Computed properties of PbHfTa2Se8 (Cm)

PbHfTa2Se8 was built from PbTiTa2Se8 (Cm; itself made from LaTaO4 by substitution) by replacing Ti by Hf.

We optimised the atoms and lattice with plane-wave PBEsol in GPAW, keeping the symmetry. We then ran the hybrid HSE06 (VASP) and r2SCAN (VASP) on the result.

Computing times, on virtual CPUs of a shared server
Method | k-points | One run
PBEsol (GPAW) | 5×5×4 | 3.5 min on 8 CPUs
r2SCAN (VASP) | 5×5×4 | not given
HSE06 (VASP) | 3×3×2 | not given
One run is the wall time to compute the 12-atom cell from scratch, at fixed geometry with those k-points, plus any analysis of its bands, orbitals and charges, which differs between methods.

An atom moved by 0.9 Å as the cell relaxed, so its bonds may not be those that it was built with. A machine-learned potential finds that this structure, once disturbed, distorts and gains at least 25 meV per atom. The HSE06 k-mesh misses a band edge, which was reached by a step of 0.31 eV along the PBEsol bands. Spin-orbit coupling is left out of the properties listed below, though the crystal holds Pb.

Band gap (eV): PBEsol gives 0.10, HSE06 gives 0.67, r2SCAN gives 0.35
Formation energy (eV/atom): PBEsol gives −0.595
Volume per atom (Å³): PBEsol gives 27.98
Harmonic-mean electron mass (m_e): r2SCAN gives 0.379

Local-orbital PBE in the program CP2K has no result, as its relaxation didn't settle in 14 steps. The machine-learned potential SevenNet-0 has no result, as it relaxes the parent to another structure.

The crystal is monoclinic (Cm). Its primitive cell in extended XYZ format, in Å:
12
Lattice="2.4857 9.4241 -0.446 -2.4857 9.4241 -0.446 0 -1.1593 7.2209" pbc="T T T"
Hf 0 4.112 -0.012
Se 0 0.578 6.139
Se 0 16.743 0.983
Se 0 9.559 -0.093
Se 0 8.134 3.673
Se 0 5.032 2.358
Se 0 12.879 -0.058
Se 0 5.137 5.985
Se 0 11.972 3.36
Ta 0 7.548 1.05
Ta 0 10.258 4.91
Pb 0 15.185 3.418

Hf has 5 Se at 2.50 to 2.60 Å; Ta has 6 Se at 2.31 to 2.89 Å; Pb has 8 Se at 2.89 to 3.44 Å.